Relaxed structures: C

Biaxial strain was applied to a sheet of pure C in its plane. Positive strain is tensile. Only the atoms relaxed in the strained cells.

A sheet of C, +0.8% biaxial strain in its plane, relaxed in PBEsol (ABINIT):
2
Lattice="2.4815 0 0 -1.2408 2.1491 0 0 0 13.0005" pbc="T T F"
C 0 0 6.5
C 0 1.433 6.5

A sheet of C, +1.6% biaxial strain in its plane, relaxed in PBEsol (ABINIT):
2
Lattice="2.5012 0 0 -1.2506 2.1661 0 0 0 13.0005" pbc="T T F"
C 0 0 6.5
C 0 1.444 6.5

A sheet of C, +3.2% biaxial strain in its plane, relaxed in PBEsol (ABINIT):
2
Lattice="2.5406 0 0 -1.2703 2.2002 0 0 0 13.0005" pbc="T T F"
C 0 0 6.5
C 0 1.467 6.5
